Cubic SnC7 from first principles

SnC7 was modelled from Si (Fd-3m) by replacing 12.5% of the Si by Sn in an ordered pattern, then replacing Si by C.

VASP relaxed the cell in PBE, with PBE PAW potentials (C, Sn_d), a 520 eV cutoff, Gaussian smearing of 0.1 eV. That geometry also served for G0W0@PBE (VASP). A copy was also relaxed with the machine-learned potential MACE-MPA-0.

Computing times, on virtual CPUs of a shared server
Method | k-points | One run
PBE (VASP) | 6×6×6 | not given
r2SCAN (GPAW) | 6×6×6 | 52 s on 2 CPUs
PBE0@PBE (GPAW) | 4×4×4 | 43 s on 2 CPUs
G0W0@PBE (VASP) | 3×3×3 | not given
MACE-MPA-0 | n/a | under 1 s on 1 CPU
One run is the wall time to compute the 8-atom cell from scratch, at fixed geometry with those k-points, plus any analysis of its bands, orbitals and charges, which differs between methods.

The G0W0@PBE gap is rough, as its k-mesh is coarse. The formation energy's elemental references include diamond-cubic C. The hardness isn't simulated, but is estimated as 0.151 times the shear modulus, by Teter's empirical rule. In tests on known covalent crystals, that was typically within 20% of the measured hardness, and at times 50% off. It leaves out the hardening of real samples by alloying, dopants and other defects.

Property | PBE | G0W0@PBE | MACE-MPA-0
Band gap (eV) | 1.42 | 2.42 | n/a
Formation energy (eV/atom) | 1.314 | n/a | 1.311
Volume per atom (Å³) | 8.15 | n/a | 7.69
Bulk modulus (GPa) | 265 | n/a | 215
Vickers hardness estimate (GPa) | 29.5 | n/a | 18.5

In PBE the gap is nearly direct; the valence edge is mainly C p; the conduction edge is mainly C p and C s. The tight-binding model GFN1-xTB disagrees on the bulk modulus, giving 357 GPa. Local-orbital LDA in the program CP2K disagrees on the Vickers hardness estimate, giving 37.7 GPa.

At 0 K, PBE finds no imaginary vibration at the zone centre. In PBE it is unstable against its elements.

{"space_group": "P-43m (No. 215)", "abc_angstrom": [4.024, 4.024, 4.024], "angles": [90, 90, 90], "sites": [["Sn", "1a", 0, 0, 0], ["C", "3c", 0, 0.5, 0.5], ["C", "4e", 0.2801, 0.2801, 0.2801]]}